Relaxed structures: RuCu3Al4

In RuCu3Al4, every Ru atom was replaced by Ag or W. Each began in the structure of RuCu3Al4, and the atoms and the lattice relaxed within its symmetry.

RuCu3Al4 (Cmmm), relaxed in r2SCAN+SOC:
{"group": "Cmmm", "cell": {"a": 5.8, "b": 11.865, "c": 3.018}, "sites": [["Al", "8p", 0.2496, 0.3761, 0], ["Cu", "2d", 0, 0, 0.5], ["Cu", "4j", 0, 0.2511, 0.5], ["Ru", "2c", 0, 0.5, 0.5]]}

RuCu3Al4 (Cmmm), relaxed in HSE06:
{"group": "Cmmm", "cell": {"a": 5.85, "b": 11.903, "c": 3.023}, "sites": [["Al", "8p", 0.248, 0.3774, 0], ["Cu", "2d", 0, 0, 0.5], ["Cu", "4j", 0, 0.251, 0.5], ["Ru", "2c", 0, 0.5, 0.5]]}

RuCu3Al4 (Cmmm), relaxed in HSE12s+SOC:
{"group": "Cmmm", "cell": {"a": 5.863, "b": 11.919, "c": 3.014}, "sites": [["Al", "8p", 0.2471, 0.3779, 0], ["Cu", "2d", 0, 0, 0.5], ["Cu", "4j", 0, 0.2507, 0.5], ["Ru", "2c", 0, 0.5, 0.5]]}

AgCu3Al4 (Cmmm), relaxed in PBEsol (doubtful: the result may have an error that comes from the set-up or the analysis):
{"group": "Cmmm", "cell": {"a": 6.662, "b": 12.127, "c": 2.739}, "sites": [["Ag", "2c", 0, 0.5, 0.5], ["Al", "8p", 0.2214, 0.1318, 0], ["Cu", "2d", 0, 0, 0.5], ["Cu", "4j", 0, 0.2688, 0.5]]}

AgCu3Al4 (Cmmm), relaxed in r2SCAN+SOC (doubtful: the result may have an error that comes from the set-up or the analysis):
{"group": "Cmmm", "cell": {"a": 6.635, "b": 12.195, "c": 2.749}, "sites": [["Ag", "2c", 0, 0.5, 0.5], ["Al", "8p", 0.2194, 0.1324, 0], ["Cu", "2d", 0, 0, 0.5], ["Cu", "4j", 0, 0.2698, 0.5]]}

AgCu3Al4 (Cmmm), relaxed in HSE06 (doubtful: the result may have an error that comes from the set-up or the analysis):
{"group": "Cmmm", "cell": {"a": 6.811, "b": 12.402, "c": 2.721}, "sites": [["Ag", "2c", 0, 0.5, 0.5], ["Al", "8p", 0.2174, 0.1327, 0], ["Cu", "2d", 0, 0, 0.5], ["Cu", "4j", 0, 0.2732, 0.5]]}

AgCu3Al4 (Cmmm), relaxed in HSE12s+SOC (doubtful: the result may have an error that comes from the set-up or the analysis):
{"group": "Cmmm", "cell": {"a": 6.83, "b": 12.433, "c": 2.724}, "sites": [["Ag", "2c", 0, 0.5, 0.5], ["Al", "8p", 0.2173, 0.1327, 0], ["Cu", "2d", 0, 0, 0.5], ["Cu", "4j", 0, 0.2732, 0.5]]}

WCu3Al4 (Cmmm), relaxed in PBEsol:
{"group": "Cmmm", "cell": {"a": 6.039, "b": 12.535, "c": 2.842}, "sites": [["Al", "8p", 0.2344, 0.1288, 0], ["Cu", "2d", 0, 0, 0.5], ["Cu", "4j", 0, 0.2599, 0.5], ["W", "2c", 0, 0.5, 0.5]]}

WCu3Al4 (Cmmm), relaxed in r2SCAN+SOC:
{"group": "Cmmm", "cell": {"a": 6.068, "b": 12.51, "c": 2.846}, "sites": [["Al", "8p", 0.2343, 0.1288, 0], ["Cu", "2d", 0, 0, 0.5], ["Cu", "4j", 0, 0.2595, 0.5], ["W", "2c", 0, 0.5, 0.5]]}

WCu3Al4 (Cmmm), relaxed in HSE06:
{"group": "Cmmm", "cell": {"a": 6.067, "b": 12.641, "c": 2.863}, "sites": [["Al", "8p", 0.2376, 0.1278, 0], ["Cu", "2d", 0, 0, 0.5], ["Cu", "4j", 0, 0.2574, 0.5], ["W", "2c", 0, 0.5, 0.5]]}

WCu3Al4 (Cmmm), relaxed in HSE12s+SOC:
{"group": "Cmmm", "cell": {"a": 6.106, "b": 12.589, "c": 2.864}, "sites": [["Al", "8p", 0.2377, 0.1273, 0], ["Cu", "2d", 0, 0, 0.5], ["Cu", "4j", 0, 0.2572, 0.5], ["W", "2c", 0, 0.5, 0.5]]}
